Relaxed structures: PtRuNi2Si4

Biaxial strain was applied to PtRuNi2Si4 in the (001) plane. Positive strain is tensile. Indices refer to the conventional cell of the ordered crystal (Pm). The atoms and the rest of the lattice relaxed, so that the only stress is the imposed one.

PtRuNi2Si4 (Pm), relaxed in LDA (GPAW):
{"group": "Pm", "cell": {"a": 5.36, "b": 3.151, "c": 6.065, "beta": 90.54}, "sites": [["Ni", "1a", 0.5072, 0, 0.3085], ["Ni", "1b", 0.4965, 0.5, 0.694], ["Pt", "1b", 0.0001, 0.5, 0.7994], ["Ru", "1a", 0.0027, 0, 0.1966], ["Si", "1a", 0.1949, 0, 0.557], ["Si", "1a", 0.6703, 0, 0.9341], ["Si", "1b", 0.324, 0.5, 0.0776], ["Si", "1b", 0.8043, 0.5, 0.4329]]}

PtRuNi2Si4 (Pm), relaxed in r2SCAN (GPAW):
{"group": "Pm", "cell": {"a": 5.404, "b": 3.193, "c": 6.136, "beta": 90.43}, "sites": [["Ni", "1a", 0.506, 0, 0.3076], ["Ni", "1b", 0.4978, 0.5, 0.6952], ["Pt", "1b", 0.0011, 0.5, 0.798], ["Ru", "1a", 0.0022, 0, 0.1976], ["Si", "1a", 0.1922, 0, 0.5571], ["Si", "1a", 0.6699, 0, 0.9358], ["Si", "1b", 0.3245, 0.5, 0.0756], ["Si", "1b", 0.8063, 0.5, 0.4332]]}

PtRuNi2Si4 (Pm), -0.8% biaxial strain in the (001) plane, relaxed in PBE (VASP):
{"group": "Pm", "cell": {"a": 5.409, "b": 3.164, "c": 6.223, "beta": 90.5}, "sites": [["Ni", "1a", 0.5066, 0, 0.308], ["Ni", "1b", 0.4972, 0.5, 0.6941], ["Pt", "1b", 0.0003, 0.5, 0.7983], ["Ru", "1a", 0.0024, 0, 0.198], ["Si", "1a", 0.1928, 0, 0.555], ["Si", "1a", 0.6704, 0, 0.9377], ["Si", "1b", 0.3233, 0.5, 0.0742], ["Si", "1b", 0.8069, 0.5, 0.4347]]}

PtRuNi2Si4 (Pm), -0.8% biaxial strain in the (001) plane, relaxed in r2SCAN (GPAW):
{"group": "Pm", "cell": {"a": 5.362, "b": 3.166, "c": 6.179, "beta": 90.48}, "sites": [["Ni", "1a", 0.5061, 0, 0.3071], ["Ni", "1b", 0.4976, 0.5, 0.695], ["Pt", "1b", 0.0009, 0.5, 0.798], ["Ru", "1a", 0.0022, 0, 0.1982], ["Si", "1a", 0.1929, 0, 0.556], ["Si", "1a", 0.6695, 0, 0.9368], ["Si", "1b", 0.3245, 0.5, 0.0747], ["Si", "1b", 0.8063, 0.5, 0.4342]]}

PtRuNi2Si4 (Pm), +0.8% biaxial strain in the (001) plane, relaxed in PBE (VASP):
{"group": "Pm", "cell": {"a": 5.496, "b": 3.215, "c": 6.136, "beta": 90.4}, "sites": [["Ni", "1a", 0.5066, 0, 0.3091], ["Ni", "1b", 0.4975, 0.5, 0.6944], ["Pt", "1b", 0.0005, 0.5, 0.7984], ["Ru", "1a", 0.0027, 0, 0.1966], ["Si", "1a", 0.1914, 0, 0.5571], ["Si", "1a", 0.6712, 0, 0.9356], ["Si", "1b", 0.3232, 0.5, 0.0761], ["Si", "1b", 0.8069, 0.5, 0.4326]]}

PtRuNi2Si4 (Pm), +0.8% biaxial strain in the (001) plane, relaxed in r2SCAN (GPAW):
{"group": "Pm", "cell": {"a": 5.449, "b": 3.217, "c": 6.095, "beta": 90.39}, "sites": [["Ni", "1a", 0.5059, 0, 0.3082], ["Ni", "1b", 0.4981, 0.5, 0.6952], ["Pt", "1b", 0.0015, 0.5, 0.7981], ["Ru", "1a", 0.0022, 0, 0.1969], ["Si", "1a", 0.1915, 0, 0.558], ["Si", "1a", 0.6701, 0, 0.9349], ["Si", "1b", 0.3245, 0.5, 0.0765], ["Si", "1b", 0.8062, 0.5, 0.4322]]}

PtRuNi2Si4 (Pm), +1.6% biaxial strain in the (001) plane, relaxed in PBE (VASP):
{"group": "Pm", "cell": {"a": 5.54, "b": 3.241, "c": 6.094, "beta": 90.36}, "sites": [["Ni", "1a", 0.5065, 0, 0.3097], ["Ni", "1b", 0.4977, 0.5, 0.6945], ["Pt", "1b", 0.0008, 0.5, 0.7984], ["Ru", "1a", 0.0027, 0, 0.196], ["Si", "1a", 0.1908, 0, 0.5581], ["Si", "1a", 0.6716, 0, 0.9346], ["Si", "1b", 0.3231, 0.5, 0.0771], ["Si", "1b", 0.8068, 0.5, 0.4316]]}

PtRuNi2Si4 (Pm), +1.6% biaxial strain in the (001) plane, relaxed in LDA (GPAW):
{"group": "Pm", "cell": {"a": 5.446, "b": 3.202, "c": 5.977, "beta": 90.45}, "sites": [["Ni", "1a", 0.5073, 0, 0.3097], ["Ni", "1b", 0.4967, 0.5, 0.6939], ["Pt", "1b", 0.0002, 0.5, 0.7996], ["Ru", "1a", 0.003, 0, 0.1953], ["Si", "1a", 0.1938, 0, 0.5593], ["Si", "1a", 0.6711, 0, 0.9319], ["Si", "1b", 0.3238, 0.5, 0.0797], ["Si", "1b", 0.8041, 0.5, 0.4306]]}

PtRuNi2Si4 (Pm), +1.6% biaxial strain in the (001) plane, relaxed in r2SCAN (GPAW):
{"group": "Pm", "cell": {"a": 5.492, "b": 3.243, "c": 6.054, "beta": 90.35}, "sites": [["Ni", "1a", 0.5057, 0, 0.3088], ["Ni", "1b", 0.4985, 0.5, 0.6953], ["Pt", "1b", 0.0019, 0.5, 0.798], ["Ru", "1a", 0.0021, 0, 0.1962], ["Si", "1a", 0.1908, 0, 0.559], ["Si", "1a", 0.6705, 0, 0.934], ["Si", "1b", 0.3244, 0.5, 0.0775], ["Si", "1b", 0.8062, 0.5, 0.4312]]}

PtRuNi2Si4 (Pm), +1.6% biaxial strain in the (001) plane, other dimensions held, relaxed in PBE (VASP):
{"group": "Pm", "cell": {"a": 5.54, "b": 3.241, "c": 6.179, "beta": 90.46}, "sites": [["Ni", "1a", 0.5056, 0, 0.3084], ["Ni", "1b", 0.4988, 0.5, 0.6954], ["Pt", "1b", 0.0016, 0.5, 0.7976], ["Ru", "1a", 0.0019, 0, 0.197], ["Si", "1a", 0.1912, 0, 0.5574], ["Si", "1a", 0.6726, 0, 0.9357], ["Si", "1b", 0.3217, 0.5, 0.0763], ["Si", "1b", 0.8067, 0.5, 0.4322]]}

PtRuNi2Si4 (Pm), +1.6% biaxial strain in the (001) plane, other dimensions held, relaxed in r2SCAN (GPAW):
{"group": "Pm", "cell": {"a": 5.492, "b": 3.243, "c": 6.136, "beta": 90.44}, "sites": [["Ni", "1a", 0.5048, 0, 0.3074], ["Ni", "1b", 0.4995, 0.5, 0.6964], ["Pt", "1b", 0.0027, 0.5, 0.7972], ["Ru", "1a", 0.0013, 0, 0.1972], ["Si", "1a", 0.1912, 0, 0.5582], ["Si", "1a", 0.6714, 0, 0.935], ["Si", "1b", 0.323, 0.5, 0.0766], ["Si", "1b", 0.806, 0.5, 0.4318]]}
